Relaxed structures: Rb2TlInBr4

In Rb2TlInBr4, every Tl atom was replaced by Na, K, Ag or Au. Each began in the structure of Rb2TlInBr4, and the atoms and the lattice relaxed within its symmetry.

Rb2TlInBr4 (P2/m), relaxed in r2SCAN+rVV10+SOC (our DFT code):
{"group": "P2/m", "cell": {"a": 8.207, "b": 4.756, "c": 8.235, "beta": 109.55}, "sites": [["Br", "2m", 0.2578, 0, 0.7522], ["Br", "2n", 0.2581, 0.5, 0.2531], ["In", "1g", 0.5, 0, 0.5], ["Rb", "1a", 0, 0, 0], ["Rb", "1f", 0, 0.5, 0.5], ["Tl", "1e", 0.5, 0.5, 0]]}

Rb2TlInBr4 (P2/m), relaxed in rMS-RPBEl (VASP):
{"group": "P2/m", "cell": {"a": 8.604, "b": 5.009, "c": 8.657, "beta": 109.67}, "sites": [["Br", "2m", 0.261, 0, 0.7524], ["Br", "2n", 0.2617, 0.5, 0.255], ["In", "1g", 0.5, 0, 0.5], ["Rb", "1a", 0, 0, 0], ["Rb", "1f", 0, 0.5, 0.5], ["Tl", "1e", 0.5, 0.5, 0]]}

Rb2TlInBr4 (P2/m), relaxed in optB88-vdW (CP2K):
{"group": "P2/m", "cell": {"a": 8.279, "b": 4.81, "c": 8.328, "beta": 109.6}, "sites": [["Br", "2m", 0.2553, 0, 0.7511], ["Br", "2n", 0.2557, 0.5, 0.2526], ["In", "1g", 0.5, 0, 0.5], ["Rb", "1a", 0, 0, 0], ["Rb", "1f", 0, 0.5, 0.5], ["Tl", "1e", 0.5, 0.5, 0]]}

Rb2NaInBr4 (P2/m), relaxed in r2SCAN+rVV10+SOC (our DFT code):
{"group": "P2/m", "cell": {"a": 7.956, "b": 4.619, "c": 8.135, "beta": 109.14}, "sites": [["Br", "2m", 0.2788, 0, 0.7732], ["Br", "2n", 0.272, 0.5, 0.2395], ["In", "1g", 0.5, 0, 0.5], ["Na", "1e", 0.5, 0.5, 0], ["Rb", "1a", 0, 0, 0], ["Rb", "1f", 0, 0.5, 0.5]]}

Rb2NaInBr4 (P2/m), relaxed in rMS-RPBEl (VASP):
{"group": "P2/m", "cell": {"a": 8.38, "b": 4.881, "c": 8.451, "beta": 109.15}, "sites": [["Br", "2m", 0.2759, 0, 0.768], ["Br", "2n", 0.2734, 0.5, 0.2422], ["In", "1g", 0.5, 0, 0.5], ["Na", "1e", 0.5, 0.5, 0], ["Rb", "1a", 0, 0, 0], ["Rb", "1f", 0, 0.5, 0.5]]}

Rb2NaInBr4 (P2/m), relaxed in optB88-vdW (CP2K):
{"group": "P2/m", "cell": {"a": 8.047, "b": 4.678, "c": 8.187, "beta": 109.29}, "sites": [["Br", "2m", 0.2764, 0, 0.7719], ["Br", "2n", 0.2695, 0.5, 0.2396], ["In", "1g", 0.5, 0, 0.5], ["Na", "1e", 0.5, 0.5, 0], ["Rb", "1a", 0, 0, 0], ["Rb", "1f", 0, 0.5, 0.5]]}

Rb2KInBr4 (P2/m), relaxed in PBEsol (our DFT code):
{"group": "P2/m", "cell": {"a": 8.174, "b": 4.732, "c": 8.199, "beta": 109.44}, "sites": [["Br", "2m", 0.2624, 0, 0.7538], ["Br", "2n", 0.2618, 0.5, 0.2535], ["In", "1g", 0.5, 0, 0.5], ["K", "1e", 0.5, 0.5, 0], ["Rb", "1a", 0, 0, 0], ["Rb", "1f", 0, 0.5, 0.5]]}

Rb2KInBr4 (P2/m), relaxed in r2SCAN+rVV10+SOC (our DFT code):
{"group": "P2/m", "cell": {"a": 8.176, "b": 4.74, "c": 8.236, "beta": 109.44}, "sites": [["Br", "2m", 0.2621, 0, 0.7558], ["Br", "2n", 0.2604, 0.5, 0.251], ["In", "1g", 0.5, 0, 0.5], ["K", "1e", 0.5, 0.5, 0], ["Rb", "1a", 0, 0, 0], ["Rb", "1f", 0, 0.5, 0.5]]}

Rb2KInBr4 (P2/m), relaxed in rMS-RPBEl (VASP):
{"group": "P2/m", "cell": {"a": 8.629, "b": 5.007, "c": 8.639, "beta": 109.53}, "sites": [["Br", "2m", 0.2616, 0, 0.7528], ["Br", "2n", 0.2619, 0.5, 0.2542], ["In", "1g", 0.5, 0, 0.5], ["K", "1e", 0.5, 0.5, 0], ["Rb", "1a", 0, 0, 0], ["Rb", "1f", 0, 0.5, 0.5]]}

Rb2KInBr4 (P2/m), relaxed in optB88-vdW (CP2K):
{"group": "P2/m", "cell": {"a": 8.243, "b": 4.779, "c": 8.288, "beta": 109.47}, "sites": [["Br", "2m", 0.2615, 0, 0.7568], ["Br", "2n", 0.259, 0.5, 0.2495], ["In", "1g", 0.5, 0, 0.5], ["K", "1e", 0.5, 0.5, 0], ["Rb", "1a", 0, 0, 0], ["Rb", "1f", 0, 0.5, 0.5]]}

Rb2AgInBr4 (P2/m), unstable to distortion according to a learned potential, relaxed in PBEsol (our DFT code):
{"group": "P2/m", "cell": {"a": 7.648, "b": 4.703, "c": 7.998, "beta": 110.2}, "sites": [["Ag", "1e", 0.5, 0.5, 0], ["Br", "2m", 0.2799, 0, 0.7712], ["Br", "2n", 0.298, 0.5, 0.222], ["In", "1g", 0.5, 0, 0.5], ["Rb", "1a", 0, 0, 0], ["Rb", "1f", 0, 0.5, 0.5]]}

Rb2AgInBr4 (P2/m), unstable to distortion according to a learned potential, relaxed in r2SCAN+rVV10+SOC (our DFT code):
{"group": "P2/m", "cell": {"a": 7.68, "b": 4.658, "c": 8.097, "beta": 109.86}, "sites": [["Ag", "1e", 0.5, 0.5, 0], ["Br", "2m", 0.2835, 0, 0.7767], ["Br", "2n", 0.2871, 0.5, 0.2286], ["In", "1g", 0.5, 0, 0.5], ["Rb", "1a", 0, 0, 0], ["Rb", "1f", 0, 0.5, 0.5]]}

Rb2AgInBr4 (P2/m), unstable to distortion according to a learned potential, relaxed in optB88-vdW (CP2K):
{"group": "P2/m", "cell": {"a": 7.777, "b": 4.718, "c": 8.166, "beta": 109.9}, "sites": [["Ag", "1e", 0.5, 0.5, 0], ["Br", "2m", 0.2811, 0, 0.7748], ["Br", "2n", 0.2814, 0.5, 0.2313], ["In", "1g", 0.5, 0, 0.5], ["Rb", "1a", 0, 0, 0], ["Rb", "1f", 0, 0.5, 0.5]]}

Rb2AuInBr4 (P2/m), unstable to distortion according to a learned potential, relaxed in PBEsol (our DFT code):
{"group": "P2/m", "cell": {"a": 7.476, "b": 5.058, "c": 8.143, "beta": 105.55}, "sites": [["Au", "1e", 0.5, 0.5, 0], ["Br", "2m", 0.228, 0, 0.7179], ["Br", "2n", 0.3192, 0.5, 0.2074], ["In", "1g", 0.5, 0, 0.5], ["Rb", "1a", 0, 0, 0], ["Rb", "1f", 0, 0.5, 0.5]]}
